Computed properties of InMnVF6 (P312)

The starting structure is a calculated one from the Alexandria database (agm005097506).

How was it computed?
We optimised the atoms and lattice with plane-wave r2SCAN in VASP, keeping the symmetry. For comparison we relaxed it with PBEsol (Quantum ESPRESSO).

Computing times, on virtual CPUs of a shared Intel Xeon server
Method | k-points | One run
r2SCAN (VASP) | 5×5×4 | not given
r2SCAN (GPAW) | 5×5×4 | 99 s on 6 CPUs
PBEsol (Quantum ESPRESSO) | 5×5×4 | not given
rMS-RPBEl (VASP) | 5×5×4 | not given
HSE06 (VASP) | 3×3×3 | not given
PBEsol+DMFT (w2dynamics) | 8×8×6 | not given
One run is the wall time to compute the 9-atom cell from scratch, at fixed geometry with those k-points, plus any analysis of its bands, orbitals and charges, which differs between methods. DMFT's k-points and times are for primitive cells, which can have fewer atoms, and one run covers its bands and all the iterations of its loop.

r2SCAN often misses the gap of magnetic compounds like this one. The formation energy's elemental references include antiferromagnetic fcc Mn. Bulk InMnVF6 was computed with parallel spins. At its relaxed geometry under PBEsol, the lower of two antiparallel starts ends within 15 meV per magnetic atom, so the true order is left open. A review of the runs doubts the band gap from r2SCAN (VASP), as the run may have ended in a false, metastable or unconverged electronic or spin state.

Where are the atoms?
The crystal is trigonal (P312). Its primitive cell in JSON:
{"lattice_angstrom": [[2.7508, 0.0, 4.7645], [2.7508, 0.0, -4.7645], [0.0, 5.661, 0.0]], "species": ["F", "F", "F", "F", "F", "F", "V", "Mn", "In"], "fractional": [[0.3545, 0.0536, 0.19], [0.9464, 0.3009, 0.19], [0.6991, 0.6455, 0.19], [0.9464, 0.6455, 0.81], [0.6991, 0.0536, 0.81], [0.3545, 0.3009, 0.81], [0.6667, 0.3333, 0.0], [0.0, 0.0, 0.0], [0.3333, 0.6667, 0.5]]}

What is known of its stability?
At 0 K, the machine-learned potential MACE-MPA-0 finds no imaginary vibration in a supercell of 72 atoms.

What does the calculation predict?
Method | Formation energy (eV/atom) | Spin moment per atom (μB) | Volume per atom (Å³)
r2SCAN | −2.780 | 0.78 | 16.49
PBEsol | −2.352 | 0.78 | 16.35

It has no band gap in r2SCAN. rMS-RPBEl typically makes a semiconductor's gap 0.8 eV too narrow. rMS-RPBEl in the program VASP disagrees on the band gap, giving 0.84 eV. The machine-learned potential MACE-MPA-0 disagrees on the volume per atom, giving 18.24 Å³. mBJ in the program VASP has no result, as it failed a test of convergence. Dynamical mean-field theory (PBEsol+DMFT in w2dynamics; U = 6.8 eV and J = 0.76 eV on Mn d; U = 5.8 eV and J = 0.64 eV on V d; a static U of 12 eV on F p) describes the paramagnet at 600 K. Such results depend on U and J, and some true Mott insulators stay metals. The paramagnet is a bad metal with frozen moments, and no quasiparticles at the Fermi level. It has unscreened d moments of up to 4.9 μB.